Relaxed structures: TiTa2Ru

In TiTa2Ru, every Ta atom was replaced by Zr or Mo. Each began in the structure of TiTa2Ru, and the atoms and the lattice relaxed within its symmetry.

TiTa2Ru (I4/mmm), relaxed in PBEsol (our DFT code):
{"group": "I4/mmm", "cell": {"a": 4.417, "c": 13.146}, "sites": [["Ru", "4d", 0, 0.5, 0.25], ["Ta", "4c", 0, 0.5, 0], ["Ta", "4e", 0, 0, 0.3689], ["Ti", "4e", 0, 0, 0.1332]]}

TiTa2Ru (I4/mmm), relaxed in GAM (VASP):
{"group": "I4/mmm", "cell": {"a": 4.457, "c": 13.347}, "sites": [["Ru", "4d", 0, 0.5, 0.25], ["Ta", "4c", 0, 0.5, 0], ["Ta", "4e", 0, 0, 0.3686], ["Ti", "4e", 0, 0, 0.1342]]}

TiTa2Ru (I4/mmm), relaxed in r2SCAN+SOC (our DFT code):
{"group": "I4/mmm", "cell": {"a": 4.435, "c": 13.31}, "sites": [["Ru", "4d", 0, 0.5, 0.25], ["Ta", "4c", 0, 0.5, 0], ["Ta", "4e", 0, 0, 0.3681], ["Ti", "4e", 0, 0, 0.134]]}

TiZr2Ru (I4/mmm), relaxed in PBEsol (our DFT code):
{"group": "I4/mmm", "cell": {"a": 4.469, "c": 14.439}, "sites": [["Ru", "4d", 0, 0.5, 0.25], ["Ti", "4e", 0, 0, 0.1447], ["Zr", "4c", 0, 0.5, 0], ["Zr", "4e", 0, 0, 0.3592]]}

TiZr2Ru (I4/mmm), relaxed in GAM (VASP):
{"group": "I4/mmm", "cell": {"a": 4.546, "c": 14.674}, "sites": [["Ru", "4d", 0, 0.5, 0.25], ["Ti", "4e", 0, 0, 0.1441], ["Zr", "4c", 0, 0.5, 0], ["Zr", "4e", 0, 0, 0.3586]]}

TiZr2Ru (I4/mmm), relaxed in r2SCAN+SOC (our DFT code):
{"group": "I4/mmm", "cell": {"a": 4.511, "c": 14.668}, "sites": [["Ru", "4d", 0, 0.5, 0.25], ["Ti", "4e", 0, 0, 0.1462], ["Zr", "4c", 0, 0.5, 0], ["Zr", "4e", 0, 0, 0.3585]]}

TiMo2Ru (I4/mmm), relaxed in PBEsol (our DFT code):
{"group": "I4/mmm", "cell": {"a": 4.372, "c": 12.38}, "sites": [["Mo", "4c", 0, 0.5, 0], ["Mo", "4e", 0, 0, 0.379], ["Ru", "4d", 0, 0.5, 0.25], ["Ti", "4e", 0, 0, 0.1266]]}

TiMo2Ru (I4/mmm), relaxed in GAM (VASP):
{"group": "I4/mmm", "cell": {"a": 4.413, "c": 12.509}, "sites": [["Mo", "4c", 0, 0.5, 0], ["Mo", "4e", 0, 0, 0.3787], ["Ru", "4d", 0, 0.5, 0.25], ["Ti", "4e", 0, 0, 0.127]]}

TiMo2Ru (I4/mmm), relaxed in r2SCAN+SOC (our DFT code):
{"group": "I4/mmm", "cell": {"a": 4.401, "c": 12.471}, "sites": [["Mo", "4c", 0, 0.5, 0], ["Mo", "4e", 0, 0, 0.3791], ["Ru", "4d", 0, 0.5, 0.25], ["Ti", "4e", 0, 0, 0.1269]]}

TiMo2Ru (I4/mmm), held on the lattice of TiTa2Ru, relaxed in r2SCAN (our DFT code):
{"group": "I4/mmm", "cell": {"a": 4.438, "c": 13.302}, "sites": [["Mo", "4c", 0, 0.5, 0], ["Mo", "4e", 0, 0, 0.3813], ["Ru", "4d", 0, 0.5, 0.25], ["Ti", "4e", 0, 0, 0.13]]}

TiMo2Ru (I4/mmm), held on the lattice of TiTa2Ru, relaxed in PBEsol (our DFT code):
{"group": "I4/mmm", "cell": {"a": 4.417, "c": 13.146}, "sites": [["Mo", "4c", 0, 0.5, 0], ["Mo", "4e", 0, 0, 0.3811], ["Ru", "4d", 0, 0.5, 0.25], ["Ti", "4e", 0, 0, 0.1291]]}

TiMo2Ru (I4/mmm), held on the lattice of TiTa2Ru, relaxed in GAM (VASP):
{"group": "I4/mmm", "cell": {"a": 4.457, "c": 13.346}, "sites": [["Mo", "4c", 0, 0.5, 0], ["Mo", "4e", 0, 0, 0.3801], ["Ru", "4d", 0, 0.5, 0.25], ["Ti", "4e", 0, 0, 0.1287]]}

TiMo2Ru (I4/mmm), held on the lattice of TiTa2Ru, relaxed in r2SCAN+SOC (our DFT code):
{"group": "I4/mmm", "cell": {"a": 4.435, "c": 13.31}, "sites": [["Mo", "4c", 0, 0.5, 0], ["Mo", "4e", 0, 0, 0.3812], ["Ru", "4d", 0, 0.5, 0.25], ["Ti", "4e", 0, 0, 0.13]]}
